Relaxed structures: Al2Ga2BP5

The Ga and Al atoms of Al2Ga2BP5 were arranged in different patterns on the sites that they share. All patterns used one cell of 20 atoms with 8 of these sites, and the atoms and the lattice relaxed.

Al2Ga2BP5 (R3m), R3m order with 43% unlike pairs, relaxed in HSE06 (VASP):
{"group": "R3m", "cell": {"a": 3.739, "c": 46.157}, "sites": [["Al", "3a", 0, 0, 0.2015], ["Al", "3a", 0, 0, 0.3959], ["B", "3a", 0, 0, 0.9982], ["Ga", "3a", 0, 0, 0.6042], ["Ga", "3a", 0, 0, 0.7987], ["P", "3a", 0, 0, 0.1504], ["P", "3a", 0, 0, 0.3446], ["P", "3a", 0, 0, 0.5532], ["P", "3a", 0, 0, 0.7477], ["P", "3a", 0, 0, 0.9558]]}

Al2Ga2BP5 (R3m), R3m order with 43% unlike pairs, relaxed in PBEsol (VASP):
{"group": "R3m", "cell": {"a": 3.734, "c": 46.083}, "sites": [["Al", "3a", 0, 0, 0.2015], ["Al", "3a", 0, 0, 0.3959], ["B", "3a", 0, 0, 0.9982], ["Ga", "3a", 0, 0, 0.6042], ["Ga", "3a", 0, 0, 0.7986], ["P", "3a", 0, 0, 0.1503], ["P", "3a", 0, 0, 0.3444], ["P", "3a", 0, 0, 0.5534], ["P", "3a", 0, 0, 0.7478], ["P", "3a", 0, 0, 0.9558]]}

Al2Ga2BP5 (R3m), R3m order with 43% unlike pairs, relaxed in r2SCAN (VASP):
{"group": "R3m", "cell": {"a": 3.745, "c": 46.086}, "sites": [["Al", "3a", 0, 0, 0.2015], ["Al", "3a", 0, 0, 0.3961], ["B", "3a", 0, 0, 0.9981], ["Ga", "3a", 0, 0, 0.6041], ["Ga", "3a", 0, 0, 0.7987], ["P", "3a", 0, 0, 0.1504], ["P", "3a", 0, 0, 0.3447], ["P", "3a", 0, 0, 0.5532], ["P", "3a", 0, 0, 0.7477], ["P", "3a", 0, 0, 0.9556]]}

Al2Ga2BP5 (R3m), R3m order with 29% unlike pairs, relaxed in HSE06 (VASP):
{"group": "R3m", "cell": {"a": 3.736, "c": 92.384}, "sites": [["Al", "3a", 0, 0, 0.1978], ["Al", "3a", 0, 0, 0.302], ["Al", "3a", 0, 0, 0.3994], ["Al", "3a", 0, 0, 0.6006], ["B", "3a", 0, 0, 0.499], ["B", "3a", 0, 0, 0.9993], ["Ga", "3a", 0, 0, 0.1008], ["Ga", "3a", 0, 0, 0.698], ["Ga", "3a", 0, 0, 0.802], ["Ga", "3a", 0, 0, 0.8992], ["P", "3a", 0, 0, 0.0753], ["P", "3a", 0, 0, 0.1722], ["P", "3a", 0, 0, 0.2765], ["P", "3a", 0, 0, 0.3739], ["P", "3a", 0, 0, 0.4778], ["P", "3a", 0, 0, 0.5751], ["P", "3a", 0, 0, 0.6725], ["P", "3a", 0, 0, 0.7766], ["P", "3a", 0, 0, 0.8737], ["P", "3a", 0, 0, 0.978]]}

Al2Ga2BP5 (R3m), R3m order with 29% unlike pairs, relaxed in PBEsol (VASP):
{"group": "R3m", "cell": {"a": 3.732, "c": 92.272}, "sites": [["Al", "3a", 0, 0, 0.1977], ["Al", "3a", 0, 0, 0.3021], ["Al", "3a", 0, 0, 0.3995], ["Al", "3a", 0, 0, 0.6005], ["B", "3a", 0, 0, 0.4989], ["B", "3a", 0, 0, 0.9995], ["Ga", "3a", 0, 0, 0.1009], ["Ga", "3a", 0, 0, 0.6981], ["Ga", "3a", 0, 0, 0.8019], ["Ga", "3a", 0, 0, 0.8991], ["P", "3a", 0, 0, 0.0755], ["P", "3a", 0, 0, 0.172], ["P", "3a", 0, 0, 0.2765], ["P", "3a", 0, 0, 0.3739], ["P", "3a", 0, 0, 0.4778], ["P", "3a", 0, 0, 0.5749], ["P", "3a", 0, 0, 0.6726], ["P", "3a", 0, 0, 0.7766], ["P", "3a", 0, 0, 0.8737], ["P", "3a", 0, 0, 0.9782]]}

Al2Ga2BP5 (R3m), R3m order with 29% unlike pairs, relaxed in r2SCAN (VASP):
{"group": "R3m", "cell": {"a": 3.743, "c": 92.281}, "sites": [["Al", "3a", 0, 0, 0.3995], ["Al", "3a", 0, 0, 0.6005], ["Al", "3a", 0, 0, 0.698], ["Al", "3a", 0, 0, 0.8021], ["B", "3a", 0, 0, 0.0006], ["B", "3a", 0, 0, 0.5011], ["Ga", "3a", 0, 0, 0.1009], ["Ga", "3a", 0, 0, 0.1981], ["Ga", "3a", 0, 0, 0.3018], ["Ga", "3a", 0, 0, 0.8992], ["P", "3a", 0, 0, 0.022], ["P", "3a", 0, 0, 0.1263], ["P", "3a", 0, 0, 0.2234], ["P", "3a", 0, 0, 0.3273], ["P", "3a", 0, 0, 0.425], ["P", "3a", 0, 0, 0.5223], ["P", "3a", 0, 0, 0.626], ["P", "3a", 0, 0, 0.7236], ["P", "3a", 0, 0, 0.8278], ["P", "3a", 0, 0, 0.9246]]}

Al2Ga2BP5 (R3m), R3m order with 14% unlike pairs, relaxed in HSE06 (VASP):
{"group": "R3m", "cell": {"a": 3.736, "c": 92.372}, "sites": [["Al", "3a", 0, 0, 0.3019], ["Al", "3a", 0, 0, 0.3996], ["Al", "3a", 0, 0, 0.6005], ["Al", "3a", 0, 0, 0.6981], ["B", "3a", 0, 0, 0.0008], ["B", "3a", 0, 0, 0.5009], ["Ga", "3a", 0, 0, 0.1009], ["Ga", "3a", 0, 0, 0.1979], ["Ga", "3a", 0, 0, 0.8022], ["Ga", "3a", 0, 0, 0.8991], ["P", "3a", 0, 0, 0.0221], ["P", "3a", 0, 0, 0.1264], ["P", "3a", 0, 0, 0.2233], ["P", "3a", 0, 0, 0.3276], ["P", "3a", 0, 0, 0.4251], ["P", "3a", 0, 0, 0.522], ["P", "3a", 0, 0, 0.626], ["P", "3a", 0, 0, 0.7236], ["P", "3a", 0, 0, 0.8277], ["P", "3a", 0, 0, 0.9246]]}

Al2Ga2BP5 (R3m), R3m order with 14% unlike pairs, relaxed in PBEsol (VASP):
{"group": "R3m", "cell": {"a": 3.731, "c": 92.269}, "sites": [["Al", "3a", 0, 0, 0.3018], ["Al", "3a", 0, 0, 0.3997], ["Al", "3a", 0, 0, 0.6002], ["Al", "3a", 0, 0, 0.6981], ["B", "3a", 0, 0, 0.4992], ["B", "3a", 0, 0, 0.9993], ["Ga", "3a", 0, 0, 0.1011], ["Ga", "3a", 0, 0, 0.1977], ["Ga", "3a", 0, 0, 0.8022], ["Ga", "3a", 0, 0, 0.8988], ["P", "3a", 0, 0, 0.0757], ["P", "3a", 0, 0, 0.1723], ["P", "3a", 0, 0, 0.2763], ["P", "3a", 0, 0, 0.3742], ["P", "3a", 0, 0, 0.478], ["P", "3a", 0, 0, 0.5747], ["P", "3a", 0, 0, 0.6724], ["P", "3a", 0, 0, 0.7769], ["P", "3a", 0, 0, 0.8735], ["P", "3a", 0, 0, 0.978]]}

Al2Ga2BP5 (R3m), R3m order with 14% unlike pairs, relaxed in r2SCAN (VASP):
{"group": "R3m", "cell": {"a": 3.743, "c": 92.274}, "sites": [["Al", "3a", 0, 0, 0.3018], ["Al", "3a", 0, 0, 0.3997], ["Al", "3a", 0, 0, 0.6004], ["Al", "3a", 0, 0, 0.6982], ["B", "3a", 0, 0, 0.4991], ["B", "3a", 0, 0, 0.9992], ["Ga", "3a", 0, 0, 0.101], ["Ga", "3a", 0, 0, 0.1978], ["Ga", "3a", 0, 0, 0.8021], ["Ga", "3a", 0, 0, 0.899], ["P", "3a", 0, 0, 0.0755], ["P", "3a", 0, 0, 0.1723], ["P", "3a", 0, 0, 0.2763], ["P", "3a", 0, 0, 0.3741], ["P", "3a", 0, 0, 0.4779], ["P", "3a", 0, 0, 0.5748], ["P", "3a", 0, 0, 0.6726], ["P", "3a", 0, 0, 0.7767], ["P", "3a", 0, 0, 0.8736], ["P", "3a", 0, 0, 0.9778]]}

Al2Ga2BP5 (R3m), R3m order with 0% unlike pairs, relaxed in HSE06 (VASP):
{"group": "R3m", "cell": {"a": 3.736, "c": 92.39}, "sites": [["Al", "3a", 0, 0, 0.1977], ["Al", "3a", 0, 0, 0.3021], ["Al", "3a", 0, 0, 0.6006], ["Al", "3a", 0, 0, 0.8992], ["B", "3a", 0, 0, 0.4989], ["B", "3a", 0, 0, 0.9994], ["Ga", "3a", 0, 0, 0.1007], ["Ga", "3a", 0, 0, 0.3994], ["Ga", "3a", 0, 0, 0.6982], ["Ga", "3a", 0, 0, 0.8019], ["P", "3a", 0, 0, 0.0752], ["P", "3a", 0, 0, 0.1721], ["P", "3a", 0, 0, 0.2766], ["P", "3a", 0, 0, 0.374], ["P", "3a", 0, 0, 0.4777], ["P", "3a", 0, 0, 0.5752], ["P", "3a", 0, 0, 0.6726], ["P", "3a", 0, 0, 0.7765], ["P", "3a", 0, 0, 0.8737], ["P", "3a", 0, 0, 0.9781]]}

Al2Ga2BP5 (R3m), R3m order with 0% unlike pairs, relaxed in PBEsol (VASP):
{"group": "R3m", "cell": {"a": 3.731, "c": 92.263}, "sites": [["Al", "3a", 0, 0, 0.1975], ["Al", "3a", 0, 0, 0.3023], ["Al", "3a", 0, 0, 0.6007], ["Al", "3a", 0, 0, 0.8991], ["B", "3a", 0, 0, 0.4987], ["B", "3a", 0, 0, 0.9998], ["Ga", "3a", 0, 0, 0.1006], ["Ga", "3a", 0, 0, 0.3995], ["Ga", "3a", 0, 0, 0.6983], ["Ga", "3a", 0, 0, 0.8017], ["P", "3a", 0, 0, 0.0753], ["P", "3a", 0, 0, 0.1718], ["P", "3a", 0, 0, 0.2768], ["P", "3a", 0, 0, 0.3741], ["P", "3a", 0, 0, 0.4775], ["P", "3a", 0, 0, 0.5752], ["P", "3a", 0, 0, 0.6729], ["P", "3a", 0, 0, 0.7764], ["P", "3a", 0, 0, 0.8735], ["P", "3a", 0, 0, 0.9784]]}

Al2Ga2BP5 (R3m), R3m order with 0% unlike pairs, relaxed in r2SCAN (VASP):
{"group": "R3m", "cell": {"a": 3.743, "c": 92.279}, "sites": [["Al", "3a", 0, 0, 0.1977], ["Al", "3a", 0, 0, 0.3021], ["Al", "3a", 0, 0, 0.6007], ["Al", "3a", 0, 0, 0.8992], ["B", "3a", 0, 0, 0.4988], ["B", "3a", 0, 0, 0.9995], ["Ga", "3a", 0, 0, 0.1007], ["Ga", "3a", 0, 0, 0.3995], ["Ga", "3a", 0, 0, 0.6983], ["Ga", "3a", 0, 0, 0.8018], ["P", "3a", 0, 0, 0.0752], ["P", "3a", 0, 0, 0.1721], ["P", "3a", 0, 0, 0.2766], ["P", "3a", 0, 0, 0.3741], ["P", "3a", 0, 0, 0.4776], ["P", "3a", 0, 0, 0.5751], ["P", "3a", 0, 0, 0.6728], ["P", "3a", 0, 0, 0.7764], ["P", "3a", 0, 0, 0.8736], ["P", "3a", 0, 0, 0.9781]]}
